Relaxed structures: LaAgOS

Hydrostatic pressure was applied to LaAgOS. The atoms and the lattice relaxed at each pressure.

LaAgOS (P3m1), at 0.5 GPa, relaxed in PBEsol:
{"group": "P3m1", "cell": {"a": 4.128, "c": 5.769}, "sites": [["Ag", "1a", 0, 0, 0.9703], ["La", "1b", "1/3", "2/3", 0.4307], ["O", "1a", 0, 0, 0.4308], ["S", "1b", "1/3", "2/3", 0.9288]]}

LaAgOS (P3m1), at 1 GPa, relaxed in PBEsol:
{"group": "P3m1", "cell": {"a": 4.121, "c": 5.755}, "sites": [["Ag", "1a", 0, 0, 0.971], ["La", "1b", "1/3", "2/3", 0.4305], ["O", "1a", 0, 0, 0.4307], ["S", "1b", "1/3", "2/3", 0.9283]]}

LaAgOS (P3m1), at 1.5 GPa, relaxed in PBEsol:
{"group": "P3m1", "cell": {"a": 4.114, "c": 5.742}, "sites": [["Ag", "1a", 0, 0, 0.9716], ["La", "1b", "1/3", "2/3", 0.4303], ["O", "1a", 0, 0, 0.4307], ["S", "1b", "1/3", "2/3", 0.928]]}
